Relaxed structures: InGaAlP3

Films of InGaAlP3 with (010) faces were cut to different thicknesses. Each has the bulk's composition, and bare surfaces. Indices refer to the conventional cell of the ordered crystal (Cc). The in-plane lattice was held at the bulk's, and all atoms relaxed.

InGaAlP3 (Cc), relaxed in HSE06:
{"group": "Cc", "cell": {"a": 6.866, "b": 11.906, "c": 6.864, "beta": 109.44}, "sites": [["Al", "4a", 0.2503, 0.0831, 0.5002], ["Ga", "4a", 0.2496, 0.2462, 0], ["In", "4a", 0.2503, 0.4141, 0.5005], ["P", "4a", 0.1137, 0.4071, 0.1107], ["P", "4a", 0.1181, 0.2399, 0.6308], ["P", "4a", 0.143, 0.0816, 0.1328]]}

InGaAlP3 (Cc), relaxed in PBEsol:
{"group": "Cc", "cell": {"a": 6.845, "b": 11.865, "c": 6.844, "beta": 109.51}, "sites": [["Al", "4a", 0.25, 0.0833, 0.5001], ["Ga", "4a", 0.2497, 0.2462, 0], ["In", "4a", 0.2503, 0.414, 0.5006], ["P", "4a", 0.1142, 0.4068, 0.1105], ["P", "4a", 0.1177, 0.24, 0.6314], ["P", "4a", 0.1431, 0.082, 0.1325]]}

InGaAlP3 (Cc), relaxed in r2SCAN+D3(BJ):
{"group": "Cc", "cell": {"a": 6.835, "b": 11.852, "c": 6.831, "beta": 109.46}, "sites": [["Al", "4a", 0.2502, 0.0833, 0.5001], ["Ga", "4a", 0.2496, 0.2461, 0], ["In", "4a", 0.2504, 0.4141, 0.5008], ["P", "4a", 0.1136, 0.4065, 0.1102], ["P", "4a", 0.1175, 0.2397, 0.6312], ["P", "4a", 0.1437, 0.0818, 0.1327]]}

The (010) surface of InGaAlP3 (Cc), 5.9 Å film, relaxed in HSE06:
12
Lattice="6.8636 0.0036 0 -2.289 6.4735 0 0 0 16.9868" pbc="T T F"
P 0.598 0.933 6.356
P 2.752 3.982 6.356
In 4.999 4.964 6.839
Al 2.702 1.732 6.875
P 4.205 0.669 8.352
Ga -0.386 1.487 8.493
Ga 1.901 4.726 8.493
P -0.372 3.904 8.635
In 2.711 1.725 10.148
Al 4.99 4.97 10.111
P 0.464 0.743 10.63
P 2.885 4.171 10.631

The (010) surface of InGaAlP3 (Cc), 5.9 Å film, relaxed in PBEsol:
12
Lattice="6.8441 0 0 -2.2859 6.4516 0 0 0 16.9868" pbc="T T F"
P 0.582 0.937 6.349
P 2.73 3.977 6.35
Al 2.691 1.725 6.889
In 4.979 4.946 6.86
P 4.207 0.654 8.351
Ga -0.37 1.471 8.493
Ga 1.909 4.697 8.494
P -0.358 3.88 8.636
In 2.699 1.72 10.127
Al 4.97 4.951 10.097
P 0.451 0.751 10.637
P 2.861 4.162 10.638

The (010) surface of InGaAlP3 (Cc), 5.9 Å film, relaxed in r2SCAN:
12
Lattice="6.861 0.0031 0 -2.2885 6.4719 0 0 0 16.9868" pbc="T T F"
P 0.595 0.936 6.358
P 2.746 3.982 6.358
In 4.998 4.961 6.84
Al 2.702 1.731 6.868
P 4.206 0.666 8.343
Ga -0.385 1.486 8.493
Ga 1.901 4.724 8.494
P -0.368 3.901 8.644
In 2.712 1.723 10.147
Al 4.988 4.968 10.119
P 0.46 0.744 10.629
P 2.881 4.173 10.629

The (010) surface of InGaAlP3 (Cc), 5.9 Å film, relaxed in r2SCAN+D3(BJ):
12
Lattice="6.831 0.0025 0 -2.2791 6.4437 0 0 0 16.9868" pbc="T T F"
P 0.587 0.934 6.354
P 2.729 3.969 6.355
In 4.981 4.935 6.837
Al 2.69 1.722 6.866
P 4.189 0.663 8.343
Ga -0.38 1.477 8.493
Ga 1.896 4.7 8.494
P -0.366 3.883 8.643
In 2.705 1.712 10.149
Al 4.966 4.945 10.121
P 0.453 0.745 10.632
P 2.863 4.157 10.632

The (010) surface of InGaAlP3 (Cc), 11.9 Å film, relaxed in HSE06:
24
Lattice="6.8636 0.0036 0 -2.289 6.4735 0 0 0 22.9196" pbc="T T F"
P 0.557 0.957 6.311
P 2.706 4.02 6.369
In 4.92 5.026 6.929
Al 2.606 1.792 6.97
P 4.137 0.72 8.366
Ga -0.486 1.571 8.356
Ga 1.794 4.788 8.42
P -0.439 3.943 8.633
P 0.563 0.688 10.324
P 2.934 4.122 10.439
In 2.936 1.57 10.473
Al -1.642 4.805 10.518
In -0.496 1.568 12.447
Al 1.789 4.807 12.402
P -0.497 4.121 12.481
P 3.995 0.69 12.596
P 2.992 3.945 14.286
Ga -1.638 4.786 14.499
P 0.705 0.718 14.554
Ga 2.946 1.573 14.564
Al 6.038 1.794 15.95
In 1.488 5.024 15.991
P 3.988 0.959 16.609
P -0.726 4.018 16.551

The (010) surface of InGaAlP3 (Cc), 11.9 Å film, relaxed in PBEsol:
24
Lattice="6.8441 0 0 -2.2859 6.4516 0 0 0 22.9196" pbc="T T F"
P 0.541 0.961 6.315
P 2.686 4.015 6.374
Al 2.587 1.79 7.007
In 4.897 5.012 6.968
P 4.133 0.709 8.381
Ga -0.482 1.561 8.363
Ga 1.793 4.768 8.429
P -0.428 3.922 8.645
P 0.561 0.686 10.32
P 2.926 4.104 10.434
In 2.931 1.559 10.477
Al -1.636 4.784 10.523
In -0.491 1.559 12.442
Al 1.786 4.784 12.397
P -0.496 4.104 12.485
P 3.983 0.686 12.6
P 2.994 3.922 14.274
P 0.711 0.709 14.539
Ga -1.629 4.768 14.491
Ga 2.94 1.561 14.557
Al 6.009 1.79 15.912
In 1.475 5.012 15.952
P -0.736 4.015 16.546
P 3.963 0.961 16.605

The (010) surface of InGaAlP3 (Cc), 11.9 Å film, relaxed in r2SCAN:
24
Lattice="6.861 0.0031 0 -2.2885 6.4719 0 0 0 22.9196" pbc="T T F"
P 0.552 0.96 6.314
P 2.7 4.022 6.372
In 4.92 5.024 6.929
Al 2.604 1.792 6.962
P 4.136 0.719 8.358
Ga -0.486 1.568 8.358
Ga 1.794 4.788 8.422
P -0.434 3.938 8.635
P 0.56 0.686 10.321
P 2.933 4.124 10.438
In 2.936 1.569 10.47
Al -1.641 4.803 10.517
In -0.495 1.568 12.449
Al 1.789 4.804 12.403
P -0.498 4.123 12.482
P 3.991 0.688 12.599
P 2.997 3.939 14.284
Ga -1.636 4.786 14.497
P 0.706 0.717 14.561
Ga 2.944 1.57 14.562
Al 6.035 1.794 15.957
In 1.49 5.022 15.991
P -0.73 4.02 16.547
P 3.982 0.962 16.606

The (010) surface of InGaAlP3 (Cc), 11.9 Å film, relaxed in r2SCAN+D3(BJ):
24
Lattice="6.831 0.0025 0 -2.2791 6.4437 0 0 0 22.9196" pbc="T T F"
P 0.544 0.958 6.318
P 2.683 4.008 6.377
In 4.901 4.999 6.94
Al 2.592 1.785 6.971
P 4.117 0.716 8.37
Ga -0.483 1.559 8.364
Ga 1.788 4.766 8.43
P -0.431 3.919 8.647
P 0.558 0.683 10.322
P 2.92 4.106 10.439
In 2.925 1.561 10.476
Al -1.633 4.78 10.522
In -0.49 1.56 12.443
Al 1.782 4.781 12.398
P -0.496 4.105 12.48
P 3.974 0.684 12.598
P 2.984 3.921 14.272
P 0.702 0.714 14.55
Ga -1.628 4.765 14.49
Ga 2.933 1.561 14.555
Al 6.007 1.786 15.949
In 1.486 4.998 15.98
P -0.732 4.007 16.542
P 3.959 0.96 16.602

The (010) surface of InGaAlP3 (Cc), 17.8 Å film, relaxed in HSE06:
36
Lattice="6.8636 0.0036 0 -2.289 6.4735 0 0 0 28.8523" pbc="T T F"
P 0.532 0.975 6.301
P 2.68 4.037 6.364
In 4.897 5.043 6.911
Al 2.583 1.808 6.957
P 4.115 0.736 8.352
Ga -0.507 1.585 8.351
Ga 1.771 4.805 8.42
P -0.463 3.959 8.613
P 0.535 0.708 10.325
In 2.907 1.591 10.449
P 2.907 4.142 10.444
Al -1.67 4.824 10.489
P -0.509 4.126 12.435
Al 1.767 4.823 12.422
In -0.516 1.582 12.467
P 3.983 0.701 12.56
P 2.96 3.972 14.298
Ga -1.671 4.821 14.385
Ga 2.905 1.586 14.467
P 0.673 0.733 14.554
P -0.593 3.936 16.292
P 4.067 0.891 16.417
Al -0.52 1.584 16.43
In 1.771 4.82 16.385
P 0.619 0.904 18.408
Al 2.906 1.589 18.363
In -1.669 4.826 18.403
P 2.823 3.947 18.528
P 4.113 0.724 20.239
Ga -0.516 1.566 20.433
P -0.462 3.971 20.5
Ga 1.781 4.824 20.501
In 2.61 1.805 21.941
Al 4.87 5.046 21.896
P 0.393 0.799 22.488
P 2.819 4.214 22.551

The (010) surface of InGaAlP3 (Cc), 17.8 Å film, relaxed in PBEsol:
36
Lattice="6.8441 0 0 -2.2859 6.4516 0 0 0 28.8523" pbc="T T F"
P 0.515 0.98 6.315
P 2.658 4.034 6.381
Al 2.564 1.807 7.003
In 4.872 5.03 6.96
P 4.111 0.726 8.376
Ga -0.502 1.576 8.368
Ga 1.769 4.785 8.44
P -0.453 3.939 8.636
P 0.533 0.707 10.332
In 2.901 1.582 10.461
P 2.896 4.126 10.453
Al -1.666 4.804 10.503
P -0.509 4.11 12.45
Al 1.762 4.801 12.43
In -0.513 1.574 12.472
P 3.971 0.698 12.57
P 2.956 3.952 14.301
Ga -1.668 4.805 14.387
Ga 2.897 1.579 14.465
P 0.677 0.726 14.551
P -0.594 3.924 16.282
P 4.056 0.884 16.403
Al -0.517 1.575 16.422
In 1.767 4.8 16.38
Al 2.899 1.578 18.349
P 0.616 0.9 18.4
In -1.664 4.808 18.391
P 2.812 3.932 18.52
P 4.112 0.713 20.217
Ga -0.51 1.559 20.412
P -0.454 3.952 20.477
Ga 1.777 4.802 20.484
Al 4.843 5.033 21.849
In 2.593 1.804 21.892
P 0.379 0.808 22.471
P 2.794 4.205 22.538

The (010) surface of InGaAlP3 (Cc), 17.8 Å film, relaxed in r2SCAN:
36
Lattice="6.861 0.0031 0 -2.2885 6.4719 0 0 0 28.8523" pbc="T T F"
P 0.527 0.979 6.304
P 2.674 4.04 6.368
In 4.897 5.041 6.912
Al 2.581 1.808 6.95
P 4.114 0.735 8.346
Ga -0.507 1.582 8.353
Ga 1.771 4.805 8.422
P -0.458 3.954 8.617
P 0.533 0.706 10.321
In 2.907 1.591 10.448
P 2.904 4.145 10.444
Al -1.67 4.822 10.489
P -0.51 4.128 12.438
Al 1.766 4.821 12.424
In -0.515 1.581 12.469
P 3.979 0.7 12.565
P 2.963 3.967 14.296
Ga -1.67 4.819 14.386
Ga 2.905 1.585 14.467
P 0.677 0.729 14.557
P -0.595 3.934 16.287
P 4.065 0.893 16.414
Al -0.52 1.583 16.429
In 1.772 4.819 16.384
P 0.618 0.907 18.409
Al 2.905 1.587 18.363
In -1.668 4.825 18.404
P 2.819 3.944 18.531
P 4.117 0.719 20.236
Ga -0.515 1.567 20.43
P -0.461 3.969 20.507
Ga 1.779 4.82 20.5
In 2.611 1.804 21.94
Al 4.867 5.046 21.902
P 0.388 0.802 22.484
P 2.813 4.216 22.549

The (010) surface of InGaAlP3 (Cc), 17.8 Å film, relaxed in r2SCAN+D3(BJ):
36
Lattice="6.831 0.0025 0 -2.2791 6.4437 0 0 0 28.8523" pbc="T T F"
P 0.518 0.977 6.321
P 2.657 4.027 6.386
In 4.878 5.017 6.935
Al 2.568 1.801 6.971
P 4.095 0.732 8.369
Ga -0.504 1.574 8.373
Ga 1.765 4.783 8.443
P -0.455 3.936 8.64
P 0.53 0.703 10.336
In 2.896 1.583 10.466
P 2.891 4.127 10.458
Al -1.662 4.799 10.505
P -0.508 4.11 12.447
Al 1.759 4.798 12.431
In -0.511 1.574 12.476
P 3.962 0.696 12.575
P 2.951 3.948 14.295
Ga -1.663 4.798 14.385
Ga 2.892 1.577 14.467
P 0.675 0.725 14.557
P -0.593 3.917 16.278
P 4.047 0.889 16.406
Al -0.517 1.575 16.422
In 1.765 4.797 16.376
Al 2.893 1.579 18.347
P 0.615 0.904 18.394
In -1.659 4.804 18.387
P 2.806 3.926 18.517
P 4.1 0.715 20.212
Ga -0.511 1.56 20.41
P -0.46 3.953 20.483
Ga 1.772 4.797 20.48
In 2.602 1.794 21.917
Al 4.844 5.024 21.881
P 0.381 0.804 22.466
P 2.794 4.2 22.531
